Relaxed structures: Yb3InC

In Yb3InC, every In atom was replaced by Al or Pb. Each began in the structure of Yb3InC, and the atoms and the lattice relaxed within its symmetry.

Yb3InC (Pm-3m), relaxed in BEEF-vdW (VASP):
{"group": "Pm-3m", "cell": {"a": 5.059}, "sites": [["C", "1b", 0.5, 0.5, 0.5], ["In", "1a", 0, 0, 0], ["Yb", "3c", 0, 0.5, 0.5]]}

Yb3InC (Pm-3m), relaxed in r2SCAN+rVV10 (VASP):
{"group": "Pm-3m", "cell": {"a": 4.952}, "sites": [["C", "1b", 0.5, 0.5, 0.5], ["In", "1a", 0, 0, 0], ["Yb", "3c", 0, 0.5, 0.5]]}

Yb3AlC (Pm-3m), relaxed in PBEsol (VASP) (doubtful: two programs disagree under PBEsol):
{"group": "Pm-3m", "cell": {"a": 4.912}, "sites": [["Al", "1a", 0, 0, 0], ["C", "1b", 0.5, 0.5, 0.5], ["Yb", "3c", 0, 0.5, 0.5]]}

Yb3AlC (Pm-3m), relaxed in BEEF-vdW (VASP):
{"group": "Pm-3m", "cell": {"a": 5.01}, "sites": [["Al", "1a", 0, 0, 0], ["C", "1b", 0.5, 0.5, 0.5], ["Yb", "3c", 0, 0.5, 0.5]]}

Yb3PbC (Pm-3m), relaxed in PBEsol (VASP) (doubtful: two programs disagree under PBEsol):
{"group": "Pm-3m", "cell": {"a": 4.886}, "sites": [["C", "1b", 0.5, 0.5, 0.5], ["Pb", "1a", 0, 0, 0], ["Yb", "3c", 0, 0.5, 0.5]]}

Yb3PbC (Pm-3m), relaxed in BEEF-vdW (VASP):
{"group": "Pm-3m", "cell": {"a": 5.028}, "sites": [["C", "1b", 0.5, 0.5, 0.5], ["Pb", "1a", 0, 0, 0], ["Yb", "3c", 0, 0.5, 0.5]]}

Yb3PbC (Pm-3m), relaxed in r2SCAN+rVV10 (VASP):
{"group": "Pm-3m", "cell": {"a": 4.929}, "sites": [["C", "1b", 0.5, 0.5, 0.5], ["Pb", "1a", 0, 0, 0], ["Yb", "3c", 0, 0.5, 0.5]]}

Yb3AlC (Pm-3m), held on the lattice of Yb3InC, relaxed in r2SCAN (VASP) (doubtful: two programs disagree under PBEsol):
{"group": "Pm-3m", "cell": {"a": 4.977}, "sites": [["Al", "1a", 0, 0, 0], ["C", "1b", 0.5, 0.5, 0.5], ["Yb", "3c", 0, 0.5, 0.5]]}

Yb3AlC (Pm-3m), held on the lattice of Yb3InC, relaxed in PBEsol (VASP) (doubtful: two programs disagree under PBEsol):
{"group": "Pm-3m", "cell": {"a": 4.929}, "sites": [["Al", "1a", 0, 0, 0], ["C", "1b", 0.5, 0.5, 0.5], ["Yb", "3c", 0, 0.5, 0.5]]}

Yb3AlC (Pm-3m), held on the lattice of Yb3InC, relaxed in BEEF-vdW (VASP):
{"group": "Pm-3m", "cell": {"a": 5.059}, "sites": [["Al", "1a", 0, 0, 0], ["C", "1b", 0.5, 0.5, 0.5], ["Yb", "3c", 0, 0.5, 0.5]]}
